Relaxed structures: Al3PAs2

Superlattices of Al3PAs2 and Ga3PAs2 were built with (100) interfaces. Each has n planes of Al and then n of Ga, and n was varied. Indices refer to the conventional cell of the ordered crystal (I-4m2). On the cubic axes of the simpler crystal in which P and As aren't told apart, (100) is of the type {110}. Each stands free: its atoms and lattice relaxed, so the two kinds of layer share one in-plane lattice. The two pure crystals are given unstrained, in the same structure.

Al3Ga3P2As4 (P-4m2), 1 + 1 superlattice, relaxed in PBE (VASP):
{"group": "P-4m2", "cell": {"a": 4.007, "c": 16.948}, "sites": [["Al", "1c", 0.5, 0.5, 0.5], ["Al", "2f", 0.5, 0.5, 0.1707], ["As", "2g", 0, 0.5, 0.585], ["As", "2g", 0, 0.5, 0.9142], ["Ga", "1a", 0, 0, 0], ["Ga", "2e", 0, 0, 0.3291], ["P", "2g", 0, 0.5, 0.2492]]}
